In5AlAsNSb4 (Pm)

In5AlAsNSb4 was derived from In5AlAs2Sb4 (Pm; itself made from InSb by substitution) by replacing 50% of the As by N in an ordered pattern.

Structure relaxed by r2SCAN in our DFT code. Relaxed separately: PBE (our DFT code) and the machine-learned potential PET-OMAD-S.

Computing times, on virtual CPUs of a shared Intel Xeon (Granite Rapids) server
Method | k-points | One run
r2SCAN (our DFT code) | 4×7×3 | 2.7 min on 4 CPUs
r2SCAN (VASP) | 4×7×3 | not given
PBE (our DFT code) | 4×7×3 | 4 min on 2 CPUs
r2SCAN+D3(BJ) (VASP) | 4×7×3 | not given
HSE06 (our DFT code) | 2×4×2 | 11 min on 2 CPUs
PET-OMAD-S | n/a | under 1 s on 1 CPU
One run is the wall time to compute the 12-atom cell from scratch, at fixed geometry with those k-points, plus any analysis of its bands, orbitals and charges, which differs between methods.

The crystal is monoclinic (Pm). Its primitive cell in POSCAR format:
In5AlAsNSb4
1.0
7.5639 0 0.0307
0 4.3348 0
0.0434 0 10.6674
Al N As In Sb
1 1 1 5 4
Direct
0.499 0.5 0.0055
0.0017 0 0.7423
0.1522 0.5 0.4352
0.01 0 0.9472
0.7208 0 0.6869
0.849 0.5 0.3198
0.1195 0.5 0.6848
0.3149 0 0.3524
0.4946 0.5 0.7591
0.331 0 0.0848
0.6713 0 0.4238
0.8361 0.5 0.0583

Al has 4 Sb at 2.62 to 2.65 Å.

At 0 K, PET-OMAD-S finds no imaginary vibration in a supercell of 24 atoms. Its r2SCAN energy of mixing from In5AlAs2Sb4 and In5AlN2Sb4 in the Pm structure is +20 meV/atom.

Property | Method and value
Formation energy (eV/atom) | r2SCAN gives −0.120, PBE gives 0.002, PET-OMAD-S gives 0.014
Volume per atom (Å³) | r2SCAN gives 29.15, PBE gives 30.15, PET-OMAD-S gives 28.66
Bulk modulus (GPa) | PET-OMAD-S gives 49

It has no band gap in r2SCAN.